HfMo2Si3C6 (P3m1)

HfMo2Si3C6 was built from NbMo2Si3C6 (P3m1; itself made from SiC by substitution) by replacing Nb by Hf.

We optimised the atoms and lattice with plane-wave r2SCAN in VASP, keeping the symmetry. We then ran the hybrid HSE06 (VASP) on the result. For comparison we relaxed it with PBEsol (VASP) and the machine-learned potential PET-OMat-S.

Computing times, on virtual CPUs of a shared Intel Xeon server
Method | k-points | One run
r2SCAN (VASP) | 11×11×2 | not given
r2SCAN (GPAW) | 11×11×2 | 2.3 min on 6 CPUs
PBEsol (VASP) | 11×11×2 | not given
TASK (VASP) | 11×11×2 | not given
HSE06 (VASP) | 10×10×2 | not given
PET-OMat-S | n/a | under 1 s on 1 CPU
One run is the wall time to compute the 12-atom cell from scratch, at fixed geometry with those k-points, plus any analysis of its bands, orbitals and charges, which differs between methods. HSE06 (VASP) takes its exact exchange from every second k-point along each axis.

The formation energy's elemental references include diamond-cubic C. HSE06 tends to make a metal's bands too wide and its moments too large, so a GGA is often nearer to measurement. The density of states is a broadened average over interpolated bands, and can be 20% or more from the value at the Fermi level itself. A review of the runs doubts the density of states, as the average over energy may be far from the value at the Fermi level itself, and can even change the other way.

The crystal is trigonal (P3m1). Its primitive cell in POSCAR format:
HfMo2Si3C6
1.0
3.1813 0 0
-1.5906 2.7551 0
0 0 16.5344
C Si Hf Mo
6 3 1 2
Direct
0 0 0.8895
0 0 0.3668
0.3333 0.6667 0.7094
0.6667 0.3333 0.1899
0.6667 0.3333 0.5595
0.3333 0.6667 0.0398
0.6667 0.3333 0.6737
0.3333 0.6667 0.1566
0 0 0.0043
0 0 0.5014
0.3333 0.6667 0.8367
0.6667 0.3333 0.3186

At 0 K, PET-OMat-S finds no imaginary vibration in a supercell of 48 atoms. In r2SCAN it is unstable against its elements.

Property | Method and value
Formation energy (eV/atom) | r2SCAN gives 0.074, PBEsol gives 0.166, PET-OMat-S gives 0.146
Volume per atom (Å³) | r2SCAN gives 12.08, PBEsol gives 11.95, PET-OMat-S gives 12.20
Bulk modulus (GPa) | PET-OMat-S gives 188
Density of states within 0.4 eV of E_F (states/eV per atom) | r2SCAN gives 0.38, HSE06 gives 0.22, PBEsol gives 0.41

It has no band gap in r2SCAN, and the states at the Fermi level are mainly Mo d. It has none in HSE06 either.